Cubic Cs3AlH6 from first principles

Cs3AlH6 was modelled from K3AlH6 (Fm-3m) by replacing K by Cs.

The geometry is from HSE06 (VASP, 520 eV cutoff) under symmetry constraints. Single-point runs followed with PBEsol+SOC (GPAW). Values from r2SCAN (VASP) and the machine-learned potential MACE-MPA-0+D3(BJ) follow a separate relaxation.

Computing times, on virtual CPUs of a shared Intel Xeon server
Method | k-points | One run
HSE06 (VASP) | 5×5×5 | not given
r2SCAN (VASP) | 5×5×5 | not given
PBEsol+SOC (GPAW) | 5×5×5 | 58 s on 2 CPUs
MS2 (GPAW) | 5×5×5 | 85 s on 2 CPUs
MS1 (VASP) | 5×5×5 | not given
DD-r2SCANH (VASP) | 3×3×3 | not given
MACE-MPA-0+D3(BJ) | n/a | under 1 s on 1 CPU
One run is the wall time to compute the 10-atom cell from scratch, at fixed geometry with those k-points, plus any analysis of its bands, orbitals and charges, which differs between methods. One run of DD-r2SCANH (VASP) leaves out the run for its permittivity.

data_Cs3AlH6
_symmetry_space_group_name_H-M 'Fm-3m'
_symmetry_Int_Tables_number 225
_cell_length_a 9.226
_cell_length_b 9.226
_cell_length_c 9.226
_cell_angle_alpha 90
_cell_angle_beta 90
_cell_angle_gamma 90
loop_
_atom_site_label
_atom_site_fract_x
_atom_site_fract_y
_atom_site_fract_z
H1 0 0 0.3074
Al1 0 0 0.5
Cs1 0 0 0
Cs2 0.25 0.25 0.25

Al has 6 H at 1.78 Å.

At 0 K, PBEsol in the program VASP finds no imaginary vibration at the zone centre, though MACE-MPA-0+D3(BJ) finds it unstable against strain.

Band gap (eV): HSE06 gives 3.44, r2SCAN gives 2.88, PBEsol+SOC gives 2.21
Formation energy (eV/atom): HSE06 gives −0.234, r2SCAN gives −0.307, MACE-MPA-0+D3(BJ) gives −0.312
Volume per atom (Å³): HSE06 gives 19.63, r2SCAN gives 19.49, MACE-MPA-0+D3(BJ) gives 18.43
Harmonic-mean electron mass (m_e): r2SCAN gives 0.462
Harmonic-mean hole mass (m_e): r2SCAN gives 1.01
Highest TO phonon at Γ (cm⁻¹): MACE-MPA-0+D3(BJ) gives 1564

In HSE06 the gap is indirect. The hybrid DD-r2SCANH in the program VASP disagrees on the band gap, giving 4.54 eV.